Relaxed structures: Rb2B2Se7

In Rb2B2Se7, one B atom in 8 was replaced by C or Al. All runs used one cell of 44 atoms, in which the atoms and the lattice relaxed.

Rb2B2Se7 (P-1), relaxed in HSE06:
{"group": "P-1", "cell": {"a": 7.469, "b": 8.961, "c": 11.434, "alpha": 86.72, "beta": 70.94, "gamma": 65.38}, "sites": [["B", "2i", 0.0071, 0.3805, 0.1497], ["B", "2i", 0.0372, 0.1195, 0.3504], ["Rb", "2i", 0.3051, 0.8181, 0.023], ["Rb", "2i", 0.3539, 0.318, 0.523], ["Se", "2i", 0.0101, 0.3875, 0.8384], ["Se", "2i", 0.0887, 0.7488, 0.4808], ["Se", "2i", 0.1697, 0.8887, 0.7274], ["Se", "2i", 0.1817, 0.2488, 0.9808], ["Se", "2i", 0.198, 0.25, 0.25], ["Se", "2i", 0.2639, 0.8876, 0.3384], ["Se", "2i", 0.2857, 0.6113, 0.7727]]}

Rb2B2Se7 (P-1), relaxed in PBEsol:
{"group": "P-1", "cell": {"a": 7.291, "b": 8.694, "c": 11.303, "alpha": 88.17, "beta": 71.19, "gamma": 65.22}, "sites": [["B", "2i", 0.001, 0.3852, 0.1523], ["B", "2i", 0.0384, 0.1148, 0.3477], ["Rb", "2i", 0.3077, 0.8127, 0.0204], ["Rb", "2i", 0.3594, 0.3125, 0.5203], ["Se", "2i", 0.0181, 0.3757, 0.8326], ["Se", "2i", 0.0902, 0.741, 0.4826], ["Se", "2i", 0.1712, 0.8957, 0.7322], ["Se", "2i", 0.1862, 0.2411, 0.9826], ["Se", "2i", 0.2018, 0.25, 0.25], ["Se", "2i", 0.2734, 0.8758, 0.3326], ["Se", "2i", 0.299, 0.6043, 0.7678]]}

Rb2B2Se7 (P-1), relaxed in r2SCAN:
{"group": "P-1", "cell": {"a": 7.366, "b": 8.851, "c": 11.399, "alpha": 87.84, "beta": 71.15, "gamma": 65.42}, "sites": [["B", "2i", 0.0054, 0.382, 0.1506], ["B", "2i", 0.038, 0.118, 0.3494], ["Rb", "2i", 0.3081, 0.8162, 0.0211], ["Rb", "2i", 0.3547, 0.3161, 0.521], ["Se", "2i", 0.01, 0.3833, 0.8358], ["Se", "2i", 0.0931, 0.7445, 0.4799], ["Se", "2i", 0.1709, 0.8921, 0.7302], ["Se", "2i", 0.1825, 0.2446, 0.9799], ["Se", "2i", 0.2013, 0.25, 0.25], ["Se", "2i", 0.2709, 0.8834, 0.3358], ["Se", "2i", 0.2931, 0.608, 0.7698]]}

C substituting for B in Rb2B2Se7 (P-1), 1 in 8, spin-polarized, relaxed in HSE06:
44
Lattice="8.1904 -3.6805 -0.1554 1.2691 3.7012 10.7987 -8.2606 -11.1846 0.1847" pbc="T T T"
Se 2.099 -5.142 0.06
Rb 1.457 -9.153 0.222
Se -6.123 -8.99 0.36
Rb 1.59 -1.571 0.359
Se 3.463 -6.528 1.382
B 5.38 -5.739 1.414
B -2.895 -9.457 1.713
Se -4.781 -10.214 1.903
Se 5.253 -3.892 2.322
Se -2.845 -7.591 2.549
Se -1.711 -10.772 2.773
Se 7.53 -3.887 2.908
Se -1.905 -3.382 2.895
Se -0.528 -7.601 2.977
Se 1.367 -10.26 3.651
B -0.506 -9.465 3.823
Se 1.18 -2.866 3.754
B -0.691 -2.071 3.902
Rb 3.125 -5.505 4.903
Se 2.694 -9 5.173
Se 2.464 -1.507 5.218
Rb -4.928 -9.126 5.291
Rb 6.17 -1.993 5.478
Se -1.355 -9.649 5.666
Se -1.579 -2.248 5.722
Rb -1.937 -5.815 5.763
B 1.843 -9.173 7.023
B 1.59 -1.704 7.051
Se -0.033 -8.39 7.193
Se -0.288 -0.964 7.265
Se 1.758 -3.558 7.913
Se -6.308 -7.35 8.031
Se 3.029 -7.856 8.079
Se 2.711 -0.35 8.128
Se 4.072 -3.323 8.226
Se -3.997 -7.343 8.494
Se 5.815 -0.796 8.731
C 4.048 -1.527 9.003
Se -2.108 -4.668 9.171
B -3.979 -5.471 9.32
Se 7.694 -2.155 10.511
Rb -0.337 -9.658 10.563
Se -0.798 -5.973 10.664
Rb -0.327 -1.926 10.665

C substituting for B in Rb2B2Se7 (P-1), 1 in 8, spin-polarized, relaxed in PBEsol:
44
Lattice="7.92 -3.5833 -0.0211 1.4063 3.6163 10.6628 -8.0099 -10.9397 0.0512" pbc="T T T"
Se 1.939 -5.023 0.137
Rb 1.455 -8.918 0.197
Se -6.017 -8.778 0.229
Rb 1.584 -1.538 0.323
Se 3.29 -6.388 1.543
B 5.188 -5.584 1.508
B -2.839 -9.225 1.662
Se -4.715 -9.987 1.85
Se 5.075 -3.74 2.415
Se -2.798 -7.371 2.515
Se -1.64 -10.555 2.693
Se -1.736 -3.323 2.783
Se -0.447 -7.376 2.866
Se 7.393 -3.723 2.904
Se 1.445 -10.023 3.542
Se 1.327 -2.764 3.648
B -0.422 -9.233 3.718
B -0.548 -1.988 3.794
Rb 3.048 -5.343 4.973
Se 2.725 -8.777 5.15
Rb -4.752 -8.913 5.16
Se 2.567 -1.437 5.212
Se -1.313 -9.455 5.533
Rb 6.092 -1.969 5.489
Rb -1.766 -5.685 5.605
Se -1.494 -2.211 5.568
B 1.831 -8.979 6.97
B 1.636 -1.667 7.009
Se -0.041 -8.203 7.143
Se -0.223 -0.915 7.221
Se -6.051 -7.241 7.863
Se 1.794 -3.524 7.87
Se 3.029 -7.647 8.001
Se 2.749 -0.313 8.094
Se -3.706 -7.237 8.248
Se 4.136 -3.299 8.168
Se 5.87 -0.793 8.724
Se -1.831 -4.562 8.93
C 4.103 -1.509 8.971
B -3.693 -5.372 9.083
Rb -0.181 -9.408 10.45
Se -0.556 -5.846 10.506
Se 7.624 -2.146 10.473
Rb -0.17 -1.958 10.504

C substituting for B in Rb2B2Se7 (P-1), 1 in 8, spin-polarized, relaxed in r2SCAN:
44
Lattice="8.0913 -3.626 -0.0576 1.379 3.6401 10.755 -8.1668 -11.0341 0.1004" pbc="T T T"
Se 2.024 -5.095 0.133
Rb 1.468 -9.024 0.206
Se -6.085 -8.879 0.303
Rb 1.608 -1.576 0.341
Se 3.411 -6.466 1.47
B 5.325 -5.655 1.481
B -2.856 -9.329 1.685
Se -4.74 -10.102 1.868
Se 5.197 -3.802 2.405
Se -2.81 -7.465 2.543
Se -1.661 -10.657 2.737
Se -0.468 -7.471 2.926
Se 7.501 -3.799 2.943
Se -1.839 -3.361 2.859
Se 1.428 -10.149 3.613
Se 1.242 -2.842 3.726
B -0.443 -9.341 3.784
B -0.628 -2.035 3.866
Rb 3.113 -5.426 4.977
Rb -4.816 -9.018 5.235
Se 2.754 -8.896 5.166
Se 2.525 -1.487 5.219
Rb 6.148 -1.972 5.512
Se -1.303 -9.519 5.63
Rb -1.836 -5.727 5.689
Se -1.537 -2.199 5.683
B 1.888 -9.056 7.017
B 1.632 -1.68 7.052
Se 0.015 -8.257 7.182
Se -0.242 -0.923 7.262
Se 1.796 -3.546 7.916
Se -6.171 -7.286 7.951
Se 3.085 -7.73 8.072
Se 2.75 -0.327 8.145
Se 4.129 -3.319 8.219
Se -3.836 -7.287 8.376
Se 5.865 -0.763 8.762
C 4.106 -1.515 9.019
Se -1.949 -4.592 9.072
B -3.818 -5.411 9.216
Rb -0.205 -9.508 10.542
Se 7.745 -2.124 10.531
Se -0.634 -5.89 10.589
Rb -0.203 -1.935 10.627

Al substituting for B in Rb2B2Se7 (P-1), 1 in 8, relaxed in HSE06:
44
Lattice="8.157 -3.7202 -0.1634 1.285 3.8114 10.7995 -8.2459 -11.3415 0.1111" pbc="T T T"
Rb 1.473 -9.207 0.194
Se -6.157 -9.083 0.304
Rb 1.547 -1.674 0.255
Se 1.951 -5.342 0.463
B 5.267 -5.822 1.492
B -2.964 -9.558 1.651
Se 3.436 -6.683 1.74
Se -4.835 -10.354 1.819
Se 5.259 -3.959 2.327
Se -2.94 -7.69 2.489
Se -1.771 -10.86 2.717
Se -1.672 -3.419 2.663
Se 7.567 -3.932 2.791
Se -0.627 -7.687 2.941
Se 1.289 -10.321 3.615
Se 1.363 -2.812 3.62
B -0.591 -9.548 3.785
B -0.539 -2.092 3.761
Se 2.604 -9.047 5.136
Rb 3.123 -5.479 5.082
Se 2.57 -1.404 5.099
Rb -5.021 -9.185 5.231
Rb 6.187 -1.994 5.483
Se -1.444 -9.737 5.629
Se -1.454 -2.32 5.564
Rb -1.986 -5.859 5.695
B 1.698 -1.597 6.923
B 1.752 -9.229 6.983
Se -0.128 -8.452 7.138
Se -0.235 -0.966 7.085
Se 1.736 -3.468 7.761
Se 2.747 -0.142 7.932
Se 2.932 -7.899 8.027
Se -6.358 -7.363 8.002
Se 4.068 -3.797 8.069
Se -4.041 -7.341 8.435
Se 6.381 -0.755 8.902
Se -2.152 -4.667 9.087
Al 4.189 -1.637 9.09
B -4.022 -5.468 9.259
Se 7.461 -2.191 10.475
Rb -0.276 -2.055 10.534
Rb -0.253 -9.487 10.582
Se -0.822 -5.925 10.607

Al substituting for B in Rb2B2Se7 (P-1), 1 in 8, relaxed in PBEsol:
44
Lattice="7.8676 -3.5948 -0.0254 1.4342 3.7176 10.6636 -8.0208 -11.1069 -0.016" pbc="T T T"
Rb 1.436 -8.964 0.188
Se -6.061 -8.882 0.192
Rb 1.559 -1.627 0.237
Se 1.788 -5.189 0.485
B -2.914 -9.323 1.613
B 5.058 -5.632 1.578
Se -4.772 -10.136 1.78
Se 3.248 -6.517 1.834
Se 5.044 -3.783 2.44
Se -2.9 -7.463 2.464
Se -1.571 -3.372 2.575
Se -1.708 -10.637 2.657
Se -0.554 -7.46 2.844
Se 7.386 -3.754 2.826
Se 1.359 -10.072 3.526
Se 1.472 -2.745 3.522
B -0.518 -9.31 3.703
B -0.429 -2.034 3.66
Rb -4.838 -8.978 5.113
Se 2.62 -8.813 5.14
Rb 3.028 -5.339 5.097
Se 2.619 -1.341 5.089
Se -1.392 -2.302 5.429
Se -1.412 -9.531 5.52
Rb 6.087 -1.936 5.487
Rb -1.828 -5.743 5.554
B 1.716 -1.58 6.888
B 1.724 -9.027 6.959
Se -0.224 -0.978 7.049
Se -0.15 -8.252 7.113
Se 1.767 -3.438 7.737
Se -6.089 -7.278 7.855
Se 2.75 -0.102 7.88
Se 2.914 -7.674 7.971
Se 4.131 -3.772 7.976
Se -3.736 -7.242 8.204
Se 6.403 -0.678 8.793
Se -1.875 -4.556 8.869
B -3.73 -5.378 9.041
Al 4.233 -1.609 9.002
Se 7.438 -2.104 10.447
Rb -0.152 -2.019 10.415
Rb -0.169 -9.278 10.475
Se -0.575 -5.798 10.461

Al substituting for B in Rb2B2Se7 (P-1), 1 in 8, relaxed in r2SCAN:
44
Lattice="8.0461 -3.6466 -0.0724 1.3955 3.754 10.7604 -8.1727 -11.2015 0.0285" pbc="T T T"
Rb 1.451 -9.078 0.189
Rb 1.561 -1.664 0.241
Se -6.14 -8.984 0.253
Se 1.881 -5.279 0.496
B 5.199 -5.72 1.548
B -2.944 -9.427 1.624
Se -4.809 -10.249 1.788
Se 3.379 -6.611 1.795
Se 5.181 -3.857 2.408
Se -2.928 -7.557 2.48
Se -1.61 -3.397 2.619
Se -1.742 -10.739 2.688
Se 7.513 -3.821 2.831
Se -0.591 -7.554 2.895
Se 1.325 -10.196 3.588
Se 1.427 -2.782 3.588
B -0.478 -2.058 3.723
B -0.557 -9.416 3.756
Se 2.632 -8.924 5.141
Rb 3.107 -5.404 5.112
Se 2.623 -1.382 5.108
Rb -4.929 -9.073 5.177
Se -1.414 -2.289 5.522
Rb 6.172 -1.95 5.509
Se -1.424 -9.6 5.602
Rb -1.915 -5.778 5.625
B 1.735 -1.584 6.931
B 1.764 -9.1 6.99
Se -0.116 -8.313 7.14
Se -0.203 -0.95 7.087
Se 1.781 -3.46 7.775
Se -6.232 -7.309 7.934
Se 2.781 -0.12 7.949
Se 2.95 -7.756 8.03
Se 4.138 -3.773 8.053
Se -3.89 -7.281 8.323
Se 6.413 -0.694 8.892
Se -2.017 -4.579 8.999
Al 4.242 -1.618 9.089
B -3.879 -5.407 9.167
Se -0.676 -5.832 10.537
Se 7.512 -2.121 10.487
Rb -0.178 -2.024 10.507
Rb -0.179 -9.359 10.563
